Relaxed structures: SnZrS3

In SnZrS3, every S atom was replaced by O, Se or Te. Each began in the structure of SnZrS3, and the atoms and the lattice relaxed within its symmetry.

SnZrS3 (R3m), unstable to distortion according to a learned potential, relaxed in PBEsol:
{"group": "R3m", "cell": {"a": 7.016, "c": 8.975}, "sites": [["S", "9b", 0.1733, 0.3465, 0.3761], ["Sn", "3a", 0, 0, 0.9093], ["Zr", "3a", 0, 0, 0.5193]]}

SnZrSe3 (R3m), held on the lattice of SnZrS3, relaxed in PBEsol:
{"group": "R3m", "cell": {"a": 7.02, "c": 8.965}, "sites": [["Se", "9b", 0.0041, 0.5021, 0.0344], ["Sn", "3a", 0, 0, 0.9137], ["Zr", "3a", 0, 0, 0.5399]]}
